Relaxed structures: PtTe

In PtTe, a fraction x of the Te atoms was replaced by Se. Every composition used one cell of 12 atoms with 6 of these sites, and the atoms and the lattice relaxed.

PtTe (P63/mmc), relaxed in mBEEF (VASP):
{"group": "P6_3/mmc", "cell": {"a": 4.199, "c": 5.477}, "sites": [["Pt", "2a", 0, 0, 0], ["Te", "2c", "1/3", "2/3", 0.25]]}

Pt3Te2Se (R32), unstable to distortion according to a learned potential, relaxed in PBEsol (VASP):
{"group": "R32", "cell": {"a": 7.159, "c": 16.54}, "sites": [["Pt", "18f", 0.0003, 0.3365, 0.4175], ["Se", "6c", 0, 0, 0.1644], ["Te", "3b", 0, 0, 0.5], ["Te", "9d", 0, 0.6651, 0]]}

Pt3Te2Se (R32), unstable to distortion according to a learned potential, relaxed in mBEEF (VASP):
{"group": "R32", "cell": {"a": 7.133, "c": 16.389}, "sites": [["Pt", "18f", 0.0021, 0.328, 0.0839], ["Se", "6c", 0, 0, 0.1576], ["Te", "3b", 0, 0, 0.5], ["Te", "9d", 0, 0.6581, 0]]}

Pt2TeSe (P-6m2), relaxed in r2SCAN (VASP):
{"group": "P-6m2", "cell": {"a": 4.102, "c": 5.585}, "sites": [["Pt", "2g", 0, 0, 0.247], ["Se", "1e", "2/3", "1/3", 0], ["Te", "1d", "1/3", "2/3", 0.5]]}

Pt2TeSe (P-6m2), relaxed in PBEsol (VASP):
{"group": "P-6m2", "cell": {"a": 4.085, "c": 5.505}, "sites": [["Pt", "2g", 0, 0, 0.2462], ["Se", "1e", "2/3", "1/3", 0], ["Te", "1d", "1/3", "2/3", 0.5]]}

Pt2TeSe (P-6m2), relaxed in mBEEF (VASP):
{"group": "P-6m2", "cell": {"a": 4.066, "c": 5.455}, "sites": [["Pt", "2g", 0, 0, 0.2533], ["Se", "1f", "2/3", "1/3", 0.5], ["Te", "1c", "1/3", "2/3", 0]]}

Pt6TeSe5 (R32), unstable to distortion according to a learned potential, relaxed in r2SCAN (VASP):
{"group": "R32", "cell": {"a": 6.982, "c": 16.655}, "sites": [["Pt", "18f", 0.0004, 0.3345, 0.7493], ["Se", "6c", 0, 0, 0.1483], ["Se", "9d", 0, 0.6416, 0], ["Te", "3b", 0, 0, 0.5]]}

Pt6TeSe5 (R32), unstable to distortion according to a learned potential, relaxed in PBEsol (VASP):
{"group": "R32", "cell": {"a": 6.898, "c": 16.464}, "sites": [["Pt", "18f", 0.0022, 0.3297, 0.7495], ["Se", "6c", 0, 0, 0.161], ["Se", "9d", 0, 0.6607, 0], ["Te", "3b", 0, 0, 0.5]]}

Pt6TeSe5 (R32), unstable to distortion according to a learned potential, relaxed in mBEEF (VASP):
{"group": "R32", "cell": {"a": 6.958, "c": 16.243}, "sites": [["Pt", "18f", 0.0009, 0.34, 0.2492], ["Se", "6c", 0, 0, 0.3543], ["Se", "9e", 0, 0.6379, 0.5], ["Te", "3a", 0, 0, 0]]}

PtSe (P63/mmc), relaxed in r2SCAN (VASP):
{"group": "P6_3/mmc", "cell": {"a": 3.942, "c": 5.568}, "sites": [["Pt", "2a", 0, 0, 0], ["Se", "2d", "1/3", "2/3", 0.75]]}

PtSe (P63/mmc), relaxed in mBEEF (VASP):
{"group": "P6_3/mmc", "cell": {"a": 3.918, "c": 5.42}, "sites": [["Pt", "2a", 0, 0, 0], ["Se", "2d", "1/3", "2/3", 0.75]]}
